Relaxed structures: HfSiO4

In HfSiO4 at 5 GPa, every Si atom was replaced by C or Ge. Each began in the structure of HfSiO4, and the atoms and the lattice relaxed at 5 GPa within its symmetry.

HfCO4 (Pmmm), at 5 GPa, relaxed in r2SCAN (VASP):
{"group": "Pmmm", "cell": {"a": 2.824, "b": 6.174, "c": 6.751}, "sites": [["C", "1a", 0, 0, 0], ["C", "1d", 0.5, 0, 0.5], ["Hf", "1f", 0.5, 0.5, 0], ["Hf", "1g", 0, 0.5, 0.5], ["O", "2o", 0.5, 0.1672, 0], ["O", "2p", 0.5, 0.2624, 0.5], ["O", "2q", 0, 0, 0.3333], ["O", "2r", 0, 0.5, 0.2033]]}

HfCO4 (Pmmm), at 5 GPa, relaxed in PBEsol (VASP):
{"group": "Pmmm", "cell": {"a": 2.797, "b": 6.171, "c": 6.776}, "sites": [["C", "1a", 0, 0, 0], ["C", "1d", 0.5, 0, 0.5], ["Hf", "1f", 0.5, 0.5, 0], ["Hf", "1g", 0, 0.5, 0.5], ["O", "2o", 0.5, 0.1663, 0], ["O", "2p", 0.5, 0.2609, 0.5], ["O", "2q", 0, 0, 0.3356], ["O", "2r", 0, 0.5, 0.2041]]}

HfGeO4 (Pmmm), at 5 GPa, relaxed in r2SCAN (VASP):
{"group": "Pmmm", "cell": {"a": 3.04, "b": 6.501, "c": 6.554}, "sites": [["Ge", "1a", 0, 0, 0], ["Ge", "1d", 0.5, 0, 0.5], ["Hf", "1f", 0.5, 0.5, 0], ["Hf", "1g", 0, 0.5, 0.5], ["O", "2o", 0.5, 0.1824, 0], ["O", "2p", 0.5, 0.2887, 0.5], ["O", "2q", 0, 0, 0.3064], ["O", "2r", 0, 0.5, 0.1968]]}

HfGeO4 (Pmmm), at 5 GPa, relaxed in PBEsol (VASP):
{"group": "Pmmm", "cell": {"a": 3.04, "b": 6.504, "c": 6.557}, "sites": [["Ge", "1a", 0, 0, 0], ["Ge", "1d", 0.5, 0, 0.5], ["Hf", "1f", 0.5, 0.5, 0], ["Hf", "1g", 0, 0.5, 0.5], ["O", "2o", 0.5, 0.1829, 0], ["O", "2p", 0.5, 0.2895, 0.5], ["O", "2q", 0, 0, 0.3065], ["O", "2r", 0, 0.5, 0.1966]]}
